Bi2ScAlO6 (R3m)

Bi2ScAlO6 was modelled from BiFeO3 (R3m) by replacing Fe by Sc, then replacing Sc by Al, then making a 1 + 1 superlattice of Al and Sc (0001) planes (on the ordered crystal's own axes).

Structure relaxed by PBEsol in the program VASP. Also run on that structure: G0W0@PBE (VASP). Relaxed separately: the machine-learned potential MACE-MPA-0+D3(BJ).

Computing times, on virtual CPUs of a shared server
Method | k-points | One run
PBEsol (VASP) | 5×5×5 | 1.7 min on 1 CPU
r2SCAN (VASP) | 5×5×5 | 5.3 min on 1 CPU
HSE06 (VASP) | 3×3×3 | 9.7 min on 2 CPUs
G0W0@PBE (VASP) | 2×2×2 | 7.6 min on 6 CPUs
MACE-MPA-0+D3(BJ) | n/a | under 1 s on 1 CPU
One run is the wall time to compute the 10-atom cell from scratch, at fixed geometry with those k-points, plus any analysis of its bands, orbitals and charges, which differs between methods.

A machine-learned potential finds that this structure, once disturbed, distorts and gains at least 23 meV per atom. The G0W0@PBE gap is rough, as its k-mesh is coarse. Spin-orbit coupling is left out of the properties listed below, though the crystal holds Bi.

data_Bi2ScAlO6
_symmetry_space_group_name_H-M 'R3m'
_symmetry_Int_Tables_number 160
_cell_length_a 5.564
_cell_length_b 5.564
_cell_length_c 14.133
_cell_angle_alpha 90
_cell_angle_beta 90
_cell_angle_gamma 120
loop_
_atom_site_label
_atom_site_fract_x
_atom_site_fract_y
_atom_site_fract_z
O1 0.0034 0.5017 0.295
O2 0.1525 0.305 0.1202
Sc1 0 0 0.5229
Al1 0 0 0.0279
Bi1 0 0 0.2388
Bi2 0 0 0.7378

Property | PBEsol | G0W0@PBE | MACE-MPA-0+D3(BJ)
Band gap (eV) | 2.55 | 3.38 | n/a
Formation energy (eV/atom) | −2.305 | n/a | −2.442
Volume per atom (Å³) | 12.63 | n/a | 12.94
Harmonic-mean electron mass (m_e) | 0.391 | n/a | n/a

In PBEsol the gap is indirect; the valence edge is mainly O p; the conduction edge is mainly Bi p.

At 0 K, MACE-MPA-0+D3(BJ) finds it unstable, with imaginary vibration at the zone centre (down to 135i cm⁻¹).